Computed properties of IrCuO4 (I41md)

The starting structure is a calculated one from the Alexandria database (agm005758038).

Method
Our DFT code relaxed the cell in r2SCAN, with our DFT code's soft PAW datasets, plane waves to 500 eV, Gaussian smearing of 0.1 eV. That geometry also served for the hybrid HSE06 (our DFT code). A copy was also relaxed with the machine-learned potential MACE-MPA-0.

Computing times, on virtual CPUs of a shared AMD EPYC server
Method | k-points | One run
r2SCAN (our DFT code) | 8×8×8 | 1.7 min on 1 CPU
r2SCAN (VASP) | 8×8×8 | not given
OFR2 (VASP) | 8×8×8 | not given
r2SCAN+rVV10 (our DFT code) | 8×8×8 | 71 s on 1 CPU
HSEsol (our DFT code) | 4×4×4 | 68 s on 2 CPUs
HSE06 (our DFT code) | 8×8×8 | 1.9 min on 8 CPUs
MACE-MPA-0 | n/a | under 1 s on 1 CPU
PBEsol+DMFT (w2dynamics) | 8×8×8 | not given
One run is the wall time to compute the 12-atom cell from scratch, at fixed geometry with those k-points, plus any analysis of its bands, orbitals and charges, which differs between methods. DMFT's k-points and times are for primitive cells, which can have fewer atoms, and one run covers its bands and all the iterations of its loop.

HSE06 tends to make a metal's bands too wide and its moments too large, so a GGA is often nearer to measurement. The density of states is a broadened average over interpolated bands, and can be 20% or more from the value at the Fermi level itself.

Structure
The crystal is tetragonal, I41md (No. 109), with a = 6.241 Å, c = 6.244 Å. Its sites are O 8b (0.303, 0, 0.227), 8b (0.300, 0, 0.746); Cu 4a (0, 0, 0.750); Ir 4a (0, 0, 0.233).

Properties
Formation energy (eV/atom): r2SCAN gives −0.737
Volume per atom (Å³): r2SCAN gives 10.13, MACE-MPA-0 gives 10.65
Bulk modulus (GPa): MACE-MPA-0 gives 175
Density of states within 0.4 eV of E_F (states/eV per atom): r2SCAN gives 0.56, HSE06 gives 0.25

It has no band gap in r2SCAN, and the states at the Fermi level are mainly O p, Cu d and Ir d. It has none in HSE06 either. Dynamical mean-field theory (PBEsol+DMFT in w2dynamics; U = 9.4 eV and J = 0.98 eV on Cu d; a static U of 8 eV on O p) describes the paramagnet at 600 K. Such results depend on U and J, and some true Mott insulators stay metals. The paramagnet is a Fermi liquid. It has a mass enhancement of 1.0 and no large unscreened d moment.

Stability
At 0 K, MACE-MPA-0 finds no imaginary vibration at the zone centre.